CdTi2Mo (P4/mmm)

CdTi2Mo was derived from MgZr2Mo (P4/mmm) by replacing Mg by Cd, then replacing Zr by Ti.

Method
We optimised the atoms and lattice with plane-wave r2SCAN in VASP, keeping the symmetry. We then ran RPA@r2SCAN (VASP) on the result. For comparison we relaxed it with PBEsol (VASP) and the machine-learned potential PET-MAD-S 1.6.

Computing times, on virtual CPUs of a shared Intel Xeon server
Method | k-points | One run
r2SCAN (VASP) | 11×11×5 | not given
r2SCAN (GPAW) | 11×11×5 | 2.4 min on 2 CPUs
PBEsol (VASP) | 11×11×5 | not given
MS-B86bl (VASP) | 11×11×5 | not given
LAK (VASP) | 11×11×5 | not given
RPA@r2SCAN (VASP) | n/a | not given
PET-MAD-S 1.6 | n/a | under 1 s on 1 CPU
One run is the wall time to compute the 4-atom cell from scratch, at fixed geometry with those k-points, plus any analysis of its bands, orbitals and charges, which differs between methods. The RPA's time for a cell covers about twenty starts of its program, on the primitive cell and several k-meshes, which count as one run.

The RPA's numerical error is about 5 meV per atom in a crystal with a clear gap and 15 in one without, or at times three times that, so it doesn't resolve smaller differences. The Fermi velocity is from interpolated bands, which at times puts it 10 to 20% too low. The density of states is a broadened average over interpolated bands, and can be 20% or more from the value at the Fermi level itself.

Properties
Property | r2SCAN | PBEsol | RPA@r2SCAN | PET-MAD-S 1.6
Formation energy (eV/atom) | −0.133 | −0.140 | −0.095 | −0.132
Volume per atom (Å³) | 17.29 | 16.76 | n/a | 17.18
Bulk modulus (GPa) | n/a | 131 | n/a | 112
Density of states at E_F (states/eV per atom) | 0.86 | 0.92 | n/a | n/a
Shear modulus (GPa) | n/a | 42 | n/a | 52
Debye temperature from elasticity (K) | n/a | 308 | n/a | 344
Highest phonon at Γ (cm⁻¹) | n/a | 274 | n/a | 286
Mean Fermi velocity (10⁵ m/s) | 3.1 | 3.1 | n/a | n/a

It has no band gap in r2SCAN, and the states at the Fermi level are mainly Ti d.

Stability
At 0 K, PBEsol finds no imaginary vibration at the zone centre.

Structure
The crystal is tetragonal (P4/mmm). Its primitive cell in extended XYZ format, in Å:
4
Lattice="0 2.2978 -2.2978 0 2.2978 2.2978 6.5488 0 0" pbc="T T T"
Cd 0 0 0
Ti 1.853 2.298 0
Ti 4.695 2.298 0
Mo 3.274 0 0